Relaxed structures: RuB2

Films of RuB2 with (10-10) faces were cut to different thicknesses. Each has the bulk's composition, and bare surfaces. The in-plane lattice was held at the bulk's, and all atoms relaxed.

RuB2 (P63/mmc), relaxed in r2SCAN (VASP):
{"group": "P6_3/mmc", "cell": {"a": 2.916, "c": 7.24}, "sites": [["B", "4f", "1/3", "2/3", 0.5526], ["Ru", "2c", "1/3", "2/3", 0.25]]}

The (10-10) surface of RuB2 (P63/mmc), 5.0 Å film, relaxed in r2SCAN (VASP):
12
Lattice="2.9162 0 0 0 7.2401 0 0 0 16.347" pbc="T T F"
Ru 1.458 5.43 6.59
B 1.458 0.389 6.651
B 1.458 3.231 6.651
B 0 3.975 7.185
B 0 6.885 7.185
Ru 0 1.81 7.369
Ru 0 5.43 8.978
B 0 0.355 9.162
B 0 3.265 9.162
B 1.458 4.009 9.696
B 1.458 6.851 9.696
Ru 1.458 1.81 9.757

The (10-10) surface of RuB2 (P63/mmc), 5.0 Å film, relaxed in PBEsol (GPAW):
12
Lattice="2.8985 0 0 0 7.2288 0 0 0 16.347" pbc="T T F"
B 1.449 0.386 6.643
B 1.449 3.229 6.643
Ru 1.449 5.422 6.608
B 0 3.973 7.224
B 0 6.87 7.224
Ru 0 1.807 7.368
Ru 0 5.422 8.979
B 0 0.359 9.123
B 0 3.255 9.123
Ru 1.449 1.807 9.739
B 1.449 4 9.704
B 1.449 6.843 9.704

The (10-10) surface of RuB2 (P63/mmc), 7.5 Å film, relaxed in r2SCAN (VASP):
18
Lattice="2.9162 0 0 0 7.2401 0 0 0 18.8573" pbc="T T F"
B 1.458 0.379 6.627
B 1.458 3.241 6.627
Ru 1.458 5.43 6.608
B 0 3.987 7.208
B 0 6.873 7.208
Ru 0 1.81 7.375
B 0 0.373 9.011
B 0 3.247 9.011
Ru 0 5.43 9.025
Ru 1.458 1.81 9.832
B 1.458 3.993 9.846
B 1.458 6.867 9.846
Ru 1.458 5.43 11.482
B 1.458 0.367 11.649
B 1.458 3.253 11.649
Ru 0 1.81 12.25
B 0 3.999 12.23
B 0 6.861 12.23

The (10-10) surface of RuB2 (P63/mmc), 7.5 Å film, relaxed in PBEsol (GPAW):
18
Lattice="2.8985 0 0 0 7.2288 0 0 0 18.8573" pbc="T T F"
B 1.449 0.38 6.627
B 1.449 3.235 6.627
Ru 1.449 5.422 6.628
B 0 3.983 7.238
B 0 6.86 7.238
Ru 0 1.807 7.384
B 0 0.373 9.011
B 0 3.241 9.011
Ru 0 5.422 9.026
Ru 1.449 1.807 9.831
B 1.449 3.988 9.846
B 1.449 6.856 9.846
Ru 1.449 5.422 11.474
B 1.449 0.369 11.619
B 1.449 3.246 11.619
Ru 0 1.807 12.229
B 0 3.994 12.23
B 0 6.849 12.23

The (10-10) surface of RuB2 (P63/mmc), 10.0 Å film, relaxed in r2SCAN (VASP):
24
Lattice="2.9162 0 0 0 7.2401 0 0 0 21.3676" pbc="T T F"
B 1.458 0.384 6.617
B 1.458 3.236 6.617
Ru 1.458 5.43 6.608
B 0 3.984 7.192
B 0 6.876 7.192
Ru 0 1.81 7.377
B 0 0.365 8.998
B 0 3.255 8.998
Ru 0 5.43 9.024
B 1.458 4.01 9.837
B 1.458 6.85 9.837
Ru 1.458 1.81 9.855
B 1.458 0.39 11.531
B 1.458 3.23 11.531
Ru 1.458 5.43 11.513
Ru 0 1.81 12.344
B 0 3.985 12.37
B 0 6.876 12.37
Ru 0 5.43 13.99
B 0 0.364 14.175
B 0 3.256 14.175
Ru 1.458 1.81 14.759
B 1.458 4.004 14.751
B 1.458 6.856 14.751

The (10-10) surface of RuB2 (P63/mmc), 10.0 Å film, relaxed in PBEsol (GPAW):
24
Lattice="2.8985 0 0 0 7.2288 0 0 0 21.3676" pbc="T T F"
B 1.449 0.384 6.624
B 1.449 3.23 6.624
Ru 1.449 5.422 6.635
B 0 3.981 7.231
B 0 6.863 7.231
Ru 0 1.807 7.39
B 0 0.367 9.005
B 0 3.247 9.005
Ru 0 5.422 9.031
B 1.449 4.003 9.841
B 1.449 6.84 9.841
Ru 1.449 1.807 9.86
B 1.449 0.389 11.526
B 1.449 3.226 11.526
Ru 1.449 5.422 11.507
Ru 0 1.807 12.336
B 0 3.982 12.363
B 0 6.862 12.363
Ru 0 5.422 13.977
B 0 0.366 14.137
B 0 3.248 14.137
Ru 1.449 1.807 14.732
B 1.449 3.999 14.744
B 1.449 6.844 14.744
